Relaxed structures: In2S3

Biaxial strain was applied to In2S3 in the (0001) plane. Positive strain is tensile. The atoms and the rest of the lattice relaxed, so that the only stress is the imposed one.

In2S3 (R-3m), -1.5% biaxial strain in the (0001) plane, relaxed in PBE+D3(BJ) (VASP):
{"group": "R-3m", "cell": {"a": 3.752, "c": 26.716}, "sites": [["In", "6c", 0, 0, 0.4002], ["S", "3a", 0, 0, 0], ["S", "6c", 0, 0, 0.2191]]}

In2S3 (R-3m), -1.5% biaxial strain in the (0001) plane, relaxed in r2SCAN+rVV10 (VASP):
{"group": "R-3m", "cell": {"a": 3.747, "c": 27.211}, "sites": [["In", "6c", 0, 0, 0.3992], ["S", "3a", 0, 0, 0], ["S", "6c", 0, 0, 0.2215]]}

In2S3 (R-3m), -1.5% biaxial strain in the (0001) plane, relaxed in LDA (CP2K):
{"group": "R-3m", "cell": {"a": 3.711, "c": 26.314}, "sites": [["In", "6c", 0, 0, 0.4003], ["S", "3a", 0, 0, 0], ["S", "6c", 0, 0, 0.2184]]}

In2S3 (R-3m), -0.75% biaxial strain in the (0001) plane, relaxed in PBE+D3(BJ) (VASP):
{"group": "R-3m", "cell": {"a": 3.781, "c": 26.538}, "sites": [["In", "6c", 0, 0, 0.4005], ["S", "3a", 0, 0, 0], ["S", "6c", 0, 0, 0.2191]]}

In2S3 (R-3m), -0.75% biaxial strain in the (0001) plane, relaxed in r2SCAN+rVV10 (VASP):
{"group": "R-3m", "cell": {"a": 3.775, "c": 27.028}, "sites": [["In", "6c", 0, 0, 0.3994], ["S", "3a", 0, 0, 0], ["S", "6c", 0, 0, 0.2215]]}

In2S3 (R-3m), -0.75% biaxial strain in the (0001) plane, relaxed in LDA (CP2K):
{"group": "R-3m", "cell": {"a": 3.739, "c": 26.123}, "sites": [["In", "6c", 0, 0, 0.4006], ["S", "3a", 0, 0, 0], ["S", "6c", 0, 0, 0.2183]]}

In2S3 (R-3m), +0.75% biaxial strain in the (0001) plane, relaxed in PBE+D3(BJ) (VASP):
{"group": "R-3m", "cell": {"a": 3.838, "c": 26.189}, "sites": [["In", "6c", 0, 0, 0.4009], ["S", "3a", 0, 0, 0], ["S", "6c", 0, 0, 0.2192]]}

In2S3 (R-3m), +0.75% biaxial strain in the (0001) plane, relaxed in r2SCAN+rVV10 (VASP):
{"group": "R-3m", "cell": {"a": 3.833, "c": 26.674}, "sites": [["In", "6c", 0, 0, 0.3999], ["S", "3a", 0, 0, 0], ["S", "6c", 0, 0, 0.2216]]}

In2S3 (R-3m), +0.75% biaxial strain in the (0001) plane, relaxed in LDA (CP2K):
{"group": "R-3m", "cell": {"a": 3.796, "c": 25.722}, "sites": [["In", "6c", 0, 0, 0.4012], ["S", "3a", 0, 0, 0], ["S", "6c", 0, 0, 0.2182]]}

In2S3 (R-3m), +1.5% biaxial strain in the (0001) plane, relaxed in PBE+D3(BJ) (VASP):
{"group": "R-3m", "cell": {"a": 3.867, "c": 26.009}, "sites": [["In", "6c", 0, 0, 0.4012], ["S", "3a", 0, 0, 0], ["S", "6c", 0, 0, 0.2192]]}

In2S3 (R-3m), +1.5% biaxial strain in the (0001) plane, relaxed in r2SCAN+rVV10 (VASP):
{"group": "R-3m", "cell": {"a": 3.861, "c": 26.493}, "sites": [["In", "6c", 0, 0, 0.4002], ["S", "3a", 0, 0, 0], ["S", "6c", 0, 0, 0.2216]]}

In2S3 (R-3m), +1.5% biaxial strain in the (0001) plane, relaxed in LDA (CP2K):
{"group": "R-3m", "cell": {"a": 3.824, "c": 25.514}, "sites": [["In", "6c", 0, 0, 0.4015], ["S", "3a", 0, 0, 0], ["S", "6c", 0, 0, 0.2181]]}

In2S3 (R-3m), +1.5% biaxial strain in the (0001) plane, other dimensions held, relaxed in PBE+D3(BJ) (VASP):
{"group": "R-3m", "cell": {"a": 3.867, "c": 26.364}, "sites": [["In", "6c", 0, 0, 0.4005], ["S", "3a", 0, 0, 0], ["S", "6c", 0, 0, 0.2204]]}

In2S3 (R-3m), +1.5% biaxial strain in the (0001) plane, other dimensions held, relaxed in r2SCAN+rVV10 (VASP):
{"group": "R-3m", "cell": {"a": 3.861, "c": 26.847}, "sites": [["In", "6c", 0, 0, 0.3995], ["S", "3a", 0, 0, 0], ["S", "6c", 0, 0, 0.2228]]}

In2S3 (R-3m), +1.5% biaxial strain in the (0001) plane, other dimensions held, relaxed in LDA (CP2K):
{"group": "R-3m", "cell": {"a": 3.824, "c": 25.928}, "sites": [["In", "6c", 0, 0, 0.4007], ["S", "3a", 0, 0, 0], ["S", "6c", 0, 0, 0.2195]]}
